Relaxed structures: NaCrSe2

One point defect at a time was put into NaCrSe2: Na vacancy; Se vacancy; Se interstitial. The perfect cell has 36 atoms. Its lattice was held, and the atoms relaxed.

A neutral Na vacancy in NaCrSe2 (P-3m1), 36-atom cell, spin-polarized, relaxed in r2SCAN:
{"group": "R-3m", "cell": {"a": 11.244, "c": 20.517}, "sites": [["Cr", "3b", 0, 0, 0.5], ["Cr", "6c", 0, 0, 0.1652], ["Cr", "18g", 0, 0.3327, 0.5], ["Na", "6c", 0, 0, 0.3327], ["Na", "18f", 0, 0.3256, 0], ["Se", "18h", 0.1105, 0.5552, 0.4329], ["Se", "18h", 0.1108, 0.2215, 0.1001], ["Se", "18h", 0.1108, 0.2216, 0.4323]]}

A neutral Na vacancy in NaCrSe2 (P-3m1), 36-atom cell, spin-polarized, relaxed in PBEsol:
{"group": "R-3m", "cell": {"a": 11.114, "c": 20.426}, "sites": [["Cr", "3b", 0, 0, 0.5], ["Cr", "6c", 0, 0, 0.1647], ["Cr", "18g", 0, 0.3329, 0.5], ["Na", "6c", 0, 0, 0.3327], ["Na", "18f", 0, 0.3263, 0], ["Se", "18h", 0.1108, 0.2216, 0.4337], ["Se", "18h", 0.1108, 0.2216, 0.1016], ["Se", "18h", 0.1109, 0.5554, 0.4345]]}

A neutral Na vacancy in NaCrSe2 (P-3m1), 36-atom cell, spin-polarized, relaxed in r2SCAN+rVV10:
{"group": "R-3m", "cell": {"a": 11.189, "c": 20.4}, "sites": [["Cr", "3b", 0, 0, 0.5], ["Cr", "6c", 0, 0, 0.1652], ["Cr", "18g", 0, 0.3327, 0.5], ["Na", "6c", 0, 0, 0.3327], ["Na", "18f", 0, 0.3259, 0], ["Se", "18h", 0.1105, 0.5553, 0.4325], ["Se", "18h", 0.1106, 0.2212, 0.0995], ["Se", "18h", 0.1108, 0.2216, 0.4319]]}

A neutral Se vacancy in NaCrSe2 (P-3m1), 36-atom cell, spin-polarized, relaxed in r2SCAN:
{"group": "R3m", "cell": {"a": 11.244, "c": 20.517}, "sites": [["Cr", "9b", 0.1012, 0.5506, 0.3857], ["Cr", "9b", 0.1105, 0.5552, 0.0566], ["Cr", "9b", 0.1105, 0.221, 0.0552], ["Na", "9b", 0.1009, 0.5505, 0.5558], ["Na", "9b", 0.1091, 0.5546, 0.8897], ["Na", "9b", 0.1105, 0.221, 0.5563], ["Se", "3a", 0, 0, 0.1228], ["Se", "3a", 0, 0, 0.4569], ["Se", "9b", 0.2127, 0.1064, 0.9844], ["Se", "9b", 0.2199, 0.1099, 0.6571], ["Se", "9b", 0.2215, 0.1108, 0.3228], ["Se", "18c", 0.0004, 0.3322, 0.7902]]}

A neutral Se vacancy in NaCrSe2 (P-3m1), 36-atom cell, spin-polarized, relaxed in PBEsol:
{"group": "R3m", "cell": {"a": 11.114, "c": 20.426}, "sites": [["Cr", "9b", 0.1022, 0.5511, 0.719], ["Cr", "9b", 0.1108, 0.5554, 0.3897], ["Cr", "9b", 0.1108, 0.2217, 0.389], ["Na", "9b", 0.1035, 0.5518, 0.8887], ["Na", "9b", 0.1098, 0.5549, 0.223], ["Na", "9b", 0.1105, 0.2209, 0.8893], ["Se", "3a", 0, 0, 0.4553], ["Se", "3a", 0, 0, 0.7888], ["Se", "9b", 0.2139, 0.1069, 0.32], ["Se", "9b", 0.2196, 0.1098, 0.9914], ["Se", "9b", 0.2217, 0.1109, 0.6572], ["Se", "18c", 0.0004, 0.3319, 0.1221]]}

A neutral Se vacancy in NaCrSe2 (P-3m1), 36-atom cell, spin-polarized, relaxed in r2SCAN+rVV10:
{"group": "R3m", "cell": {"a": 11.189, "c": 20.4}, "sites": [["Cr", "9b", 0.102, 0.551, 0.7194], ["Cr", "9b", 0.1106, 0.2211, 0.3886], ["Cr", "9b", 0.1106, 0.5553, 0.3898], ["Na", "9b", 0.1024, 0.5512, 0.8888], ["Na", "9b", 0.1092, 0.5546, 0.2231], ["Na", "9b", 0.1105, 0.221, 0.8896], ["Se", "3a", 0, 0, 0.4567], ["Se", "3a", 0, 0, 0.7906], ["Se", "9b", 0.2131, 0.1066, 0.3176], ["Se", "9b", 0.22, 0.11, 0.9899], ["Se", "9b", 0.2217, 0.1108, 0.6557], ["Se", "18c", 0.0002, 0.3321, 0.124]]}

A neutral Se interstitial in NaCrSe2 (P-3m1), 36-atom cell, spin-polarized, relaxed in r2SCAN:
{"group": "C2/m", "cell": {"a": 15.141, "b": 11.244, "c": 9.43, "beta": 111.1}, "sites": [["Cr", "2a", 0, 0, 0], ["Cr", "4g", 0, 0.3347, 0], ["Cr", "4i", 0.1697, 0.5, 0.3324], ["Cr", "8j", 0.1708, 0.1696, 0.3311], ["Na", "2d", 0, 0.5, 0.5], ["Na", "4h", 0, 0.2276, 0.5], ["Na", "4i", 0.1555, 0, 0.8111], ["Na", "8j", 0.1692, 0.3347, 0.8385], ["Se", "2c", 0, 0, 0.5], ["Se", "4i", 0.0582, 0, 0.2819], ["Se", "4i", 0.1246, 0.5, 0.0433], ["Se", "4i", 0.2061, 0.5, 0.6211], ["Se", "8j", 0.0469, 0.3366, 0.2835], ["Se", "8j", 0.1223, 0.167, 0.0383], ["Se", "8j", 0.2095, 0.1686, 0.6192]]}

A neutral Se interstitial in NaCrSe2 (P-3m1), 36-atom cell, spin-polarized, relaxed in PBEsol:
{"group": "C2/m", "cell": {"a": 15.054, "b": 11.114, "c": 9.356, "beta": 111.47}, "sites": [["Cr", "2a", 0, 0, 0], ["Cr", "4g", 0, 0.3349, 0], ["Cr", "4i", 0.1707, 0.5, 0.3325], ["Cr", "8j", 0.1708, 0.1699, 0.3308], ["Na", "2d", 0, 0.5, 0.5], ["Na", "4h", 0, 0.2293, 0.5], ["Na", "4i", 0.156, 0, 0.8128], ["Na", "8j", 0.1691, 0.3347, 0.8382], ["Se", "2c", 0, 0, 0.5], ["Se", "4i", 0.0593, 0, 0.2818], ["Se", "4i", 0.1234, 0.5, 0.0442], ["Se", "4i", 0.2076, 0.5, 0.6194], ["Se", "8j", 0.0488, 0.3369, 0.2825], ["Se", "8j", 0.1209, 0.1671, 0.0398], ["Se", "8j", 0.2096, 0.1682, 0.6169]]}

A neutral Se interstitial in NaCrSe2 (P-3m1), 36-atom cell, spin-polarized, relaxed in r2SCAN+rVV10:
{"group": "C2/m", "cell": {"a": 15.056, "b": 11.189, "c": 9.379, "beta": 111.06}, "sites": [["Cr", "2a", 0, 0, 0], ["Cr", "4g", 0, 0.3348, 0], ["Cr", "4i", 0.1701, 0.5, 0.3324], ["Cr", "8j", 0.1708, 0.1697, 0.3309], ["Na", "2d", 0, 0.5, 0.5], ["Na", "4h", 0, 0.2278, 0.5], ["Na", "4i", 0.1558, 0, 0.8122], ["Na", "8j", 0.1689, 0.3346, 0.8379], ["Se", "2c", 0, 0, 0.5], ["Se", "4i", 0.058, 0, 0.2816], ["Se", "4i", 0.1252, 0.5, 0.0428], ["Se", "4i", 0.2058, 0.5, 0.6214], ["Se", "8j", 0.0466, 0.3368, 0.2837], ["Se", "8j", 0.1228, 0.1671, 0.0377], ["Se", "8j", 0.2087, 0.1686, 0.6194]]}
